ScTaTiFe3 (I4/mmm)

ScTaTiFe3 was built from ScTi2Fe3 (P4/mmm) by replacing 50% of the Ti by Ta in an ordered pattern.

r2SCAN: meta-GGA DFT (our DFT code), gave the structure
HSE06: hybrid DFT (our DFT code), relaxed for itself
PBEsol: plane-wave DFT (our DFT code), relaxed for itself
PET-OMat-S: machine-learned potential, relaxed for itself

Computing times, on virtual CPUs of a shared AMD EPYC server
Method | k-points | One run
r2SCAN (our DFT code) | 8×8×8 | 83 s on 1 CPU
r2SCAN (VASP) | 8×8×8 | not given
PBEsol (our DFT code) | 8×8×8 | 65 s on 1 CPU
r2SCAN+rVV10 (our DFT code) | 8×8×8 | 58 s on 1 CPU
HSE06 (our DFT code) | 8×8×8 | 34 s on 16 CPUs
PET-OMat-S | n/a | under 1 s on 1 CPU
One run is the wall time to compute the 12-atom cell from scratch, at fixed geometry with those k-points, plus any analysis of its bands, orbitals and charges, which differs between methods.

The properties listed below are for a state with no moment on Fe. HSE06 tends to make a metal's bands too wide and its moments too large, so a GGA is often nearer to measurement. The density of states is a broadened average over interpolated bands, and can be 20% or more from the value at the Fermi level itself.

Tetragonal, I4/mmm (No. 139), with a = 4.261 Å, c = 18.304 Å
Sc 2a (0, 0, 0), 2b (0, 0, 1/2)
Ta 4e (0, 0, 0.1678)
Ti 4e (0, 0, 0.3338)
Fe 4d (0, 1/2, 1/4), 8g (0, 1/2, 0.0924)

Property | r2SCAN | HSE06 | PBEsol | PET-OMat-S
Formation energy (eV/atom) | −0.084 | 0.129 | −0.321 | −0.281
Volume per atom (Å³) | 13.85 | 13.85 | 13.53 | 14.07
Bulk modulus (GPa) | n/a | n/a | 191 | 168
Density of states within 0.4 eV of E_F (states/eV per atom) | 0.47 | 0.12 | 0.59 | n/a
Shear modulus (GPa) | n/a | n/a | 92 | 85
Debye temperature from elasticity (K) | n/a | n/a | 446 | 431

It has no band gap in r2SCAN, and the states at the Fermi level are mainly Fe d. It has none in HSE06 either.

At 0 K, r2SCAN finds no imaginary vibration at the zone centre. Its r2SCAN energy of mixing from ScTi2Fe3 and ScTa2Fe3 in the P4/mmm structure is −20 meV/atom.